Ni3Co4Ge2 (P-3m1)

Ni3Co4Ge2 was derived from Fe3Co4Ge2 (P-3m1) by replacing Fe by Ni.

How was it computed?
Structure relaxed by PBEsol in a DFT program. Relaxed separately: the hybrid HSE06 and the machine-learned potential PET-OMat-S.

Computing times, on virtual CPUs of a shared Intel Xeon server
Method | k-points | One run
PBEsol | 9×9×4 | 57 s on 1 CPU
r2SCAN | 9×9×4 | 90 s on 1 CPU
HSE06 | 9×9×4 | 74 s on 12 CPUs
HISS | 9×9×4 | 1.9 min on 12 CPUs
PET-OMat-S | n/a | under 1 s on 1 CPU
PBEsol+DMFT (w2dynamics) | 14×14×6 | not given
One run is the wall time to compute the 9-atom cell from scratch, at fixed geometry with those k-points, plus any analysis of its bands, orbitals and charges, which differs between methods. DMFT's k-points and times are for primitive cells, which can have fewer atoms, and one run covers its bands and all the iterations of its loop.

A machine-learned potential finds that this structure, once disturbed, distorts and gains at least 24 meV per atom. HSE06 tends to make a metal's bands too wide and its moments too large, so a GGA is often nearer to measurement. Bulk Ni3Co4Ge2 was computed with parallel spins. At its relaxed geometry under PBEsol, the lower of two antiparallel starts ends within 15 meV per magnetic atom, so the true order is left open.

What does the calculation predict?
Property | PBEsol | HSE06 | PET-OMat-S
Formation energy (eV/atom) | −0.114 | n/a | −0.075
Spin moment per atom (μB) | 0.50 | 1.08 | n/a
Volume per atom (Å³) | 10.90 | n/a | 11.38
Bulk modulus (GPa) | 215 | n/a | 183

It has no band gap in PBEsol, and the states at the Fermi level are mainly Co d and Ni d. It has none in HSE06 or HISS either. Dynamical mean-field theory (PBEsol+DMFT in w2dynamics; U = 7.3 eV and J = 0.88 eV on Co d; U = 8.5 eV and J = 0.93 eV on Ni d) describes the paramagnet at 600 K. Such results depend on U and J. The paramagnet is a Fermi liquid. It has a mass enhancement of 2.1 and unscreened d moments of up to 0.7 μB.

What is known of its stability?
At 0 K, PBEsol finds no imaginary vibration at the zone centre, though PET-OMat-S finds it unstable, with imaginary vibration in a supercell of 36 atoms (down to 35i cm⁻¹).

Where are the atoms?
data_Ni3Co4Ge2
_symmetry_space_group_name_H-M 'P-3m1'
_symmetry_Int_Tables_number 164
_cell_length_a 3.95
_cell_length_b 3.95
_cell_length_c 7.257
_cell_angle_alpha 90
_cell_angle_beta 90
_cell_angle_gamma 120
loop_
_atom_site_label
_atom_site_fract_x
_atom_site_fract_y
_atom_site_fract_z
Ni1 0 0 0
Ni2 0.3333 0.6667 0.4665
Co1 0 0 0.3342
Co2 0.3333 0.6667 0.1223
Ge1 0.6667 0.3333 0.21